Computed properties of CrPC (R-3m)

This crystal was derived from CrBC (R-3m; itself made from MoB2 by substitution) by replacing B by P.

How was it computed?
VASP relaxed the cell in rev-vdW-DF2, with PBE PAW potentials (C, P, Cr_pv), a 520 eV cutoff, Gaussian smearing of 0.1 eV.

Computing times, on virtual CPUs of a shared server
Method | k-points | One run
rev-vdW-DF2 (VASP) | 14×14×14 | 2.2 min on 2 CPUs
revTPSS (VASP) | 14×14×14 | 2.8 min on 6 CPUs
One run is the wall time to compute the 6-atom cell from scratch, at fixed geometry with those k-points, plus any analysis of its bands, orbitals and charges, which differs between methods.

An atom moved by 1.1 Å as the cell relaxed, so its bonds may not be those that it was built with. The cell's proportions changed by 44% as it relaxed. A machine-learned potential finds that this structure, once disturbed, distorts and gains at least 189 meV per atom. The density of states is a broadened average over interpolated bands, and can be 20% or more from the value at the Fermi level itself. The properties listed below are for a state with no moment on Cr. The formation energy's elemental references include diamond-cubic C and orthorhombic P.

Where are the atoms?
The crystal is trigonal (R-3m). Its primitive cell in JSON:
{"lattice_angstrom": [[1.316, 2.2795, 0.0], [-1.316, 2.2795, 0.0], [0.0, -1.5196, 10.8852]], "species": ["P", "P", "C", "C", "Cr", "Cr"], "fractional": [[0.7821, 0.7821, 0.3464], [0.2179, 0.2179, 0.6536], [0.3267, 0.3267, 0.9801], [0.6733, 0.6733, 0.0199], [0.9375, 0.9375, 0.8125], [0.0625, 0.0625, 0.1875]]}

What does the calculation predict?
Formation energy (eV/atom): rev-vdW-DF2 gives 0.440
Volume per atom (Å³): rev-vdW-DF2 gives 10.88
Density of states at E_F (states/eV per atom): rev-vdW-DF2 gives 0.67

It has no band gap in rev-vdW-DF2, and the states at the Fermi level are mainly Cr d.

What is known of its stability?
In rev-vdW-DF2 it is unstable against its elements.